Relaxed structures: W2Mo2S3Se5

Biaxial strain was applied to W2Mo2S3Se5 in the (0001) plane. Positive strain is tensile. The atoms and the rest of the lattice relaxed, so that the only stress is the imposed one.

W2Mo2S3Se5 (P3m1), -1.6% biaxial strain in the (0001) plane, relaxed in PBE+D3(BJ) (VASP):
{"group": "P3m1", "cell": {"a": 3.179, "c": 25.136}, "sites": [["Mo", "1a", 0, 0, 0.3721], ["Mo", "1c", "2/3", "1/3", 0.6194], ["S", "1a", 0, 0, 0.0627], ["S", "1a", 0, 0, 0.5582], ["S", "1c", "2/3", "1/3", 0.3109], ["Se", "1a", 0, 0, 0.1936], ["Se", "1a", 0, 0, 0.6881], ["Se", "1c", "2/3", "1/3", 0.4408], ["Se", "1c", "2/3", "1/3", 0.8079], ["Se", "1c", "2/3", "1/3", 0.9453], ["W", "1a", 0, 0, 0.8765], ["W", "1c", "2/3", "1/3", 0.1245]]}

W2Mo2S3Se5 (P3m1), -0.8% biaxial strain in the (0001) plane, relaxed in PBE+D3(BJ) (VASP):
{"group": "P3m1", "cell": {"a": 3.205, "c": 25.06}, "sites": [["Mo", "1a", 0, 0, 0.3722], ["Mo", "1c", "2/3", "1/3", 0.6195], ["S", "1a", 0, 0, 0.0629], ["S", "1a", 0, 0, 0.5583], ["S", "1c", "2/3", "1/3", 0.311], ["Se", "1a", 0, 0, 0.1934], ["Se", "1a", 0, 0, 0.6879], ["Se", "1c", "2/3", "1/3", 0.4406], ["Se", "1c", "2/3", "1/3", 0.8081], ["Se", "1c", "2/3", "1/3", 0.945], ["W", "1a", 0, 0, 0.8765], ["W", "1c", "2/3", "1/3", 0.1245]]}

W2Mo2S3Se5 (P3m1), +0.8% biaxial strain in the (0001) plane, relaxed in PBE+D3(BJ) (VASP):
{"group": "P3m1", "cell": {"a": 3.257, "c": 24.913}, "sites": [["Mo", "1a", 0, 0, 0.3722], ["Mo", "1c", "2/3", "1/3", 0.6195], ["S", "1a", 0, 0, 0.0632], ["S", "1a", 0, 0, 0.5587], ["S", "1c", "2/3", "1/3", 0.3114], ["Se", "1a", 0, 0, 0.193], ["Se", "1a", 0, 0, 0.6876], ["Se", "1c", "2/3", "1/3", 0.4403], ["Se", "1c", "2/3", "1/3", 0.8085], ["Se", "1c", "2/3", "1/3", 0.9446], ["W", "1a", 0, 0, 0.8765], ["W", "1c", "2/3", "1/3", 0.1245]]}

W2Mo2S3Se5 (P3m1), +1.6% biaxial strain in the (0001) plane, relaxed in PBE+D3(BJ) (VASP):
{"group": "P3m1", "cell": {"a": 3.283, "c": 24.842}, "sites": [["Mo", "1a", 0, 0, 0.3722], ["Mo", "1c", "2/3", "1/3", 0.6196], ["S", "1a", 0, 0, 0.0634], ["S", "1a", 0, 0, 0.5589], ["S", "1c", "2/3", "1/3", 0.3116], ["Se", "1a", 0, 0, 0.1928], ["Se", "1a", 0, 0, 0.6875], ["Se", "1c", "2/3", "1/3", 0.4402], ["Se", "1c", "2/3", "1/3", 0.8087], ["Se", "1c", "2/3", "1/3", 0.9444], ["W", "1a", 0, 0, 0.8764], ["W", "1c", "2/3", "1/3", 0.1244]]}

W2Mo2S3Se5 (P3m1), +1.6% biaxial strain in the (0001) plane, other dimensions held, relaxed in PBE+D3(BJ) (VASP):
{"group": "P3m1", "cell": {"a": 3.283, "c": 24.985}, "sites": [["Mo", "1a", 0, 0, 0.3722], ["Mo", "1c", "2/3", "1/3", 0.6196], ["S", "1a", 0, 0, 0.0637], ["S", "1a", 0, 0, 0.5593], ["S", "1c", "2/3", "1/3", 0.3119], ["Se", "1a", 0, 0, 0.1924], ["Se", "1a", 0, 0, 0.6872], ["Se", "1c", "2/3", "1/3", 0.4398], ["Se", "1c", "2/3", "1/3", 0.809], ["Se", "1c", "2/3", "1/3", 0.944], ["W", "1a", 0, 0, 0.8765], ["W", "1c", "2/3", "1/3", 0.1244]]}
